Relaxed structures: BaTe

A uniaxial stress strained BaTe along [001]. Positive strain is tensile. The atoms and the rest of the lattice relaxed, so that the only stress is the imposed one.

BaTe (Fm-3m), +1.2% uniaxial strain along [001], relaxed in PBEsol (Quantum ESPRESSO):
{"group": "I4/mmm", "cell": {"a": 4.908, "c": 7.032}, "sites": [["Ba", "2a", 0, 0, 0], ["Te", "2b", 0, 0, 0.5]]}

BaTe (Fm-3m), +2.4% uniaxial strain along [001], relaxed in PBEsol (Quantum ESPRESSO):
{"group": "I4/mmm", "cell": {"a": 4.902, "c": 7.116}, "sites": [["Ba", "2a", 0, 0, 0], ["Te", "2b", 0, 0, 0.5]]}

BaTe (Fm-3m), +3.6% uniaxial strain along [001], relaxed in PBEsol (Quantum ESPRESSO):
{"group": "I4/mmm", "cell": {"a": 4.896, "c": 7.199}, "sites": [["Ba", "2a", 0, 0, 0], ["Te", "2b", 0, 0, 0.5]]}

BaTe (Fm-3m), +3.6% uniaxial strain along [001], other dimensions held, relaxed in PBEsol (Quantum ESPRESSO):
{"group": "I4/mmm", "cell": {"a": 4.914, "c": 7.199}, "sites": [["Ba", "2a", 0, 0, 0], ["Te", "2b", 0, 0, 0.5]]}
